Computed properties of TiAuAl (Immm)

TiAuAl was modelled from TiAuAl (F-43m) by relaxing it anew from a structure of space group Immm.

How was it computed?
Structure relaxed by r2SCAN in the program VASP. Also run on that structure: the hybrid HSE06 (VASP). Relaxed separately: the machine-learned potential MACE-MPA-0 and BEEF-vdW (VASP).

Computing times, on virtual CPUs of a shared Intel Xeon server
Method | k-points | One run
r2SCAN (VASP) | 10×10×10 | not given
r2SCAN (GPAW) | 10×10×10 | 2.8 min on 8 CPUs
BEEF-vdW (VASP) | 10×10×10 | not given
rSCAN (VASP) | 10×10×10 | not given
HSE06 (VASP) | 10×10×10 | not given
MACE-MPA-0 | n/a | under 1 s on 1 CPU
One run is the wall time to compute the 6-atom cell from scratch, at fixed geometry with those k-points, plus any analysis of its bands, orbitals and charges, which differs between methods. HSE06 (VASP) takes its exact exchange from every second k-point along each axis.

HSE06 tends to make a metal's bands too wide and its moments too large, so a GGA is often nearer to measurement. BEEF-vdW is a GGA with nonlocal correlation for dispersion forces, fitted with surface chemistry in mind. The density of states is a broadened average over interpolated bands, and can be 20% or more from the value at the Fermi level itself.

Where are the atoms?
The crystal is orthorhombic (Immm). Its primitive cell in fractional coordinates:
a, b, c = 5.311, 5.311, 5.311 Å; α, β, γ = 131.12°, 116.22°, 84.29°
Al 0.1654 0.6654 0.5
Al 0.8346 0.3346 0.5
Ti 0.2479 0 0.2479
Ti 0.7521 0 0.7521
Au 0.3279 0.3279 0
Au 0.6721 0.6721 0

What does the calculation predict?
Property | r2SCAN | HSE06 | MACE-MPA-0 | BEEF-vdW
Formation energy (eV/atom) | −0.519 | n/a | −0.450 | −0.410
Volume per atom (Å³) | 16.19 | n/a | 16.49 | 16.63
Bulk modulus (GPa) | n/a | n/a | 114 | n/a
Density of states at E_F (states/eV per atom) | 0.82 | 0.61 | n/a | 0.90

It has no band gap in r2SCAN, and the states at the Fermi level are mainly Ti d. It has none in HSE06 either. The force field EAM disagrees on the volume per atom, giving 17.97 Å³.

What has been measured?
A sample of this composition has been made, with a cell that fits P63/mmc (quoted by Heletta et al., 2019).

What is known of its stability?
At 0 K, MACE-MPA-0 finds no imaginary vibration in a supercell of 48 atoms. In r2SCAN another structure, of space group F-43m, lies 7 meV/atom lower.